Relaxed structures: Cd2In2O5

In Cd2In2O5, every In atom was replaced by Al or Ga. Each began in the structure of Cd2In2O5, and the atoms and the lattice relaxed within its symmetry.

Cd2In2O5 (R3m), relaxed in PBEsol (VASP):
{"group": "R3m", "cell": {"a": 3.549, "c": 36.413}, "sites": [["Cd", "3a", 0, 0, 0.0002], ["Cd", "3a", 0, 0, 0.1596], ["In", "3a", 0, 0, 0.4133], ["In", "3a", 0, 0, 0.5798], ["O", "3a", 0, 0, 0.0801], ["O", "3a", 0, 0, 0.2198], ["O", "3a", 0, 0, 0.3542], ["O", "3a", 0, 0, 0.4725], ["O", "3a", 0, 0, 0.94]]}

Cd2In2O5 (R3m), relaxed in r2SCAN (VASP):
{"group": "R3m", "cell": {"a": 3.552, "c": 36.593}, "sites": [["Cd", "3a", 0, 0, 0.0002], ["Cd", "3a", 0, 0, 0.1596], ["In", "3a", 0, 0, 0.4133], ["In", "3a", 0, 0, 0.5798], ["O", "3a", 0, 0, 0.0801], ["O", "3a", 0, 0, 0.2198], ["O", "3a", 0, 0, 0.3544], ["O", "3a", 0, 0, 0.4723], ["O", "3a", 0, 0, 0.94]]}

Cd2Al2O5 (R3m), relaxed in PBEsol (VASP):
{"group": "R3m", "cell": {"a": 3.171, "c": 36.414}, "sites": [["Al", "3a", 0, 0, 0.4133], ["Al", "3a", 0, 0, 0.5799], ["Cd", "3a", 0, 0, 0.1619], ["Cd", "3a", 0, 0, 0.998], ["O", "3a", 0, 0, 0.0799], ["O", "3a", 0, 0, 0.2222], ["O", "3a", 0, 0, 0.3612], ["O", "3a", 0, 0, 0.4654], ["O", "3a", 0, 0, 0.9377]]}

Cd2Al2O5 (R3m), relaxed in r2SCAN (VASP):
{"group": "R3m", "cell": {"a": 3.166, "c": 36.517}, "sites": [["Al", "3a", 0, 0, 0.4133], ["Al", "3a", 0, 0, 0.5799], ["Cd", "3a", 0, 0, 0.1617], ["Cd", "3a", 0, 0, 0.9982], ["O", "3a", 0, 0, 0.08], ["O", "3a", 0, 0, 0.2222], ["O", "3a", 0, 0, 0.3614], ["O", "3a", 0, 0, 0.4651], ["O", "3a", 0, 0, 0.9377]]}

Cd2Ga2O5 (R3m), relaxed in PBEsol (VASP):
{"group": "R3m", "cell": {"a": 3.286, "c": 36.403}, "sites": [["Cd", "3a", 0, 0, 0.1611], ["Cd", "3a", 0, 0, 0.9988], ["Ga", "3a", 0, 0, 0.4133], ["Ga", "3a", 0, 0, 0.5799], ["O", "3a", 0, 0, 0.08], ["O", "3a", 0, 0, 0.2214], ["O", "3a", 0, 0, 0.3591], ["O", "3a", 0, 0, 0.4674], ["O", "3a", 0, 0, 0.9385]]}

Cd2Ga2O5 (R3m), held on the lattice of Cd2In2O5, relaxed in HSE06 (VASP):
{"group": "R3m", "cell": {"a": 3.543, "c": 36.605}, "sites": [["Cd", "3a", 0, 0, 0.8428], ["Cd", "3a", 0, 0, 0.9974], ["Ga", "3a", 0, 0, 0.4201], ["Ga", "3a", 0, 0, 0.5867], ["O", "3a", 0, 0, 0.0612], ["O", "3a", 0, 0, 0.5325], ["O", "3a", 0, 0, 0.6408], ["O", "3a", 0, 0, 0.779], ["O", "3a", 0, 0, 0.92]]}

Cd2Ga2O5 (R3m), held on the lattice of Cd2In2O5, relaxed in PBEsol (VASP):
{"group": "R3m", "cell": {"a": 3.55, "c": 36.412}, "sites": [["Cd", "3a", 0, 0, 0.0023], ["Cd", "3a", 0, 0, 0.1575], ["Ga", "3a", 0, 0, 0.4133], ["Ga", "3a", 0, 0, 0.5799], ["O", "3a", 0, 0, 0.08], ["O", "3a", 0, 0, 0.221], ["O", "3a", 0, 0, 0.3589], ["O", "3a", 0, 0, 0.4677], ["O", "3a", 0, 0, 0.9388]]}

Cd2Ga2O5 (R3m), held on the lattice of Cd2In2O5, relaxed in r2SCAN (VASP):
{"group": "R3m", "cell": {"a": 3.552, "c": 36.594}, "sites": [["Cd", "3a", 0, 0, 0.8427], ["Cd", "3a", 0, 0, 0.9975], ["Ga", "3a", 0, 0, 0.4201], ["Ga", "3a", 0, 0, 0.5867], ["O", "3a", 0, 0, 0.0612], ["O", "3a", 0, 0, 0.5326], ["O", "3a", 0, 0, 0.6408], ["O", "3a", 0, 0, 0.779], ["O", "3a", 0, 0, 0.92]]}
